Relaxed structures: GaAlN2

Shear strain was applied to GaAlN2 between [110] and [001]. The strain is the decrease of the right angle between them, in hundredths of a radian. Indices refer to the conventional cell of the ordered crystal (P-4m2). On the cubic axes of the simpler crystal in which Al and Ga aren't told apart, [001] is of the type <100> and [110] is of the type <100>. Only the atoms relaxed in the strained cells.

GaAlN2 (P-4m2), +1.5% shear strain between [110] and [001], relaxed in PBEsol (VASP):
{"group": "C2", "cell": {"a": 4.443, "b": 4.443, "c": 4.423, "beta": 90.86}, "sites": [["Al", "2b", 0, 0.5008, 0.5], ["Ga", "2a", 0, 0.0014, 0], ["N", "4c", 0.2497, 0.7489, 0.2603]]}

GaAlN2 (P-4m2), +3% shear strain between [110] and [001], relaxed in PBEsol (VASP):
{"group": "C2", "cell": {"a": 4.443, "b": 4.443, "c": 4.424, "beta": 91.72}, "sites": [["Al", "2b", 0, 0.5016, 0.5], ["Ga", "2a", 0, 0.0029, 0], ["N", "4c", 0.2495, 0.7478, 0.2602]]}

GaAlN2 (P-4m2), +4.5% shear strain between [110] and [001], relaxed in PBEsol (VASP):
{"group": "C2", "cell": {"a": 4.444, "b": 4.443, "c": 4.424, "beta": 92.58}, "sites": [["Al", "2b", 0, 0.5024, 0.5], ["Ga", "2a", 0, 0.0043, 0], ["N", "4c", 0.2492, 0.7467, 0.2602]]}
